Relaxed structures: ZnGa6SiN8

Shear strain was applied to ZnGa6SiN8 between [110] and [001]. The strain is the decrease of the right angle between them, in hundredths of a radian. Indices refer to the conventional cell of the ordered crystal (P-42m). Only the atoms relaxed in the strained cells.

ZnGa6SiN8 (P-42m), +1.2% shear strain between [110] and [001], relaxed in PBEsol (VASP):
{"group": "Cm", "cell": {"a": 6.318, "b": 6.318, "c": 8.91, "beta": 90.69}, "sites": [["Ga", "2a", 0.4994, 0, 0.5], ["Ga", "2a", 0.4994, 0, 0], ["Ga", "4b", 0.2488, 0.2499, 0.7498], ["Ga", "4b", 0.2499, 0.2502, 0.2502], ["N", "2a", 0.2326, 0, 0.1125], ["N", "2a", 0.2415, 0.5, 0.6333], ["N", "2a", 0.2596, 0, 0.6333], ["N", "2a", 0.2691, 0.5, 0.112], ["N", "4b", 0.0013, 0.259, 0.3667], ["N", "4b", 0.4999, 0.2682, 0.8877], ["Si", "2a", 0.4997, 0.5, 0], ["Zn", "2a", 0.4991, 0.5, 0.5]]}

ZnGa6SiN8 (P-42m), +2.4% shear strain between [110] and [001], relaxed in PBEsol (VASP):
{"group": "Cm", "cell": {"a": 6.319, "b": 6.318, "c": 8.911, "beta": 91.38}, "sites": [["Ga", "2a", 0.0012, 0.5, 0], ["Ga", "2a", 0.0013, 0.5, 0.5001], ["Ga", "4b", 0.2503, 0.2495, 0.7499], ["Ga", "4b", 0.2525, 0.2502, 0.2502], ["N", "2a", 0.2301, 0, 0.8882], ["N", "2a", 0.2397, 0.5, 0.3667], ["N", "2a", 0.2579, 0, 0.3666], ["N", "2a", 0.2666, 0.5, 0.8873], ["N", "4b", 0.0002, 0.2318, 0.1122], ["N", "4b", 0.4975, 0.241, 0.6333], ["Si", "2a", 0.0006, 0, 0], ["Zn", "2a", 0.0017, 0, 0.5]]}

ZnGa6SiN8 (P-42m), +3.6% shear strain between [110] and [001], relaxed in PBEsol (VASP):
{"group": "Cm", "cell": {"a": 6.319, "b": 6.318, "c": 8.911, "beta": 92.06}, "sites": [["Ga", "2a", 0.0019, 0.5, 0.0001], ["Ga", "2a", 0.0019, 0.5, 0.5002], ["Ga", "4b", 0.2504, 0.2493, 0.7499], ["Ga", "4b", 0.2537, 0.2503, 0.2503], ["N", "2a", 0.2293, 0, 0.8884], ["N", "2a", 0.2391, 0.5, 0.3667], ["N", "2a", 0.2573, 0, 0.3665], ["N", "2a", 0.2658, 0.5, 0.887], ["N", "4b", 0.0003, 0.2318, 0.1122], ["N", "4b", 0.4962, 0.241, 0.6332], ["Si", "2a", 0.001, 0, 0], ["Zn", "2a", 0.0026, 0, 0.5]]}
